Relaxed structures: AuAlTe2

Films of AuAlTe2 with (11-20) faces were cut to different thicknesses. Each has the bulk's composition, and bare surfaces. Indices refer to the conventional cell of the ordered crystal (R3m). The in-plane lattice was held at the bulk's, and all atoms relaxed.

The (11-20) surface of AuAlTe2 (R3m), 4.5 Å film, relaxed in PBEsol (GPAW) (doubtful):
8
Lattice="7.4582 0.0011 0 -2.6698 7.2516 0 0 0 15.2309" pbc="T T F"
Te 5.989 1.358 5.9
Te 1.089 4.52 6.743
Al 1.773 6.983 7.316
Au 5.652 3.458 7.427
Au 4.317 7.084 7.804
Al 3.108 3.357 7.915
Te 2.424 0.894 8.488
Te 4.654 4.984 9.331

The (11-20) surface of AuAlTe2 (R3m), 6.7 Å film, relaxed in PBEsol (GPAW):
12
Lattice="7.4582 0.0011 0 -2.6698 7.2516 0 0 0 17.4619" pbc="T T F"
Te 6.17 0.925 6.081
Te 1.189 4.575 6.53
Au -1.175 3.337 7.102
Al 1.518 7.066 7.259
Au 6.369 0.305 8.731
Te 2.231 0.994 8.731
Al 2.444 3.779 8.731
Te 4.814 4.82 8.731
Al 1.518 7.066 10.203
Au -1.175 3.337 10.36
Te 1.189 4.575 10.932
Te 6.17 0.925 11.381

The (11-20) surface of AuAlTe2 (R3m), 8.9 Å film, relaxed in PBEsol (GPAW):
16
Lattice="7.4582 0.0011 0 -2.6698 7.2516 0 0 0 19.6928" pbc="T T F"
Te 6.449 0.81 5.757
Te 0.994 4.841 6.899
Au 5.758 2.805 7.27
Al 1.939 7.245 7.385
Au 6.979 0.208 8.382
Te 2.389 1.048 8.604
Al 2.334 3.807 8.834
Te 4.834 4.622 8.876
Te 6.169 0.996 10.817
Al 3.668 0.181 10.859
Te 1.054 4.674 11.088
Au 5.644 3.834 11.311
Al 3.274 3.619 12.308
Au 4.423 6.431 12.423
Te 2.328 1.215 12.794
Te 5.114 4.435 13.936
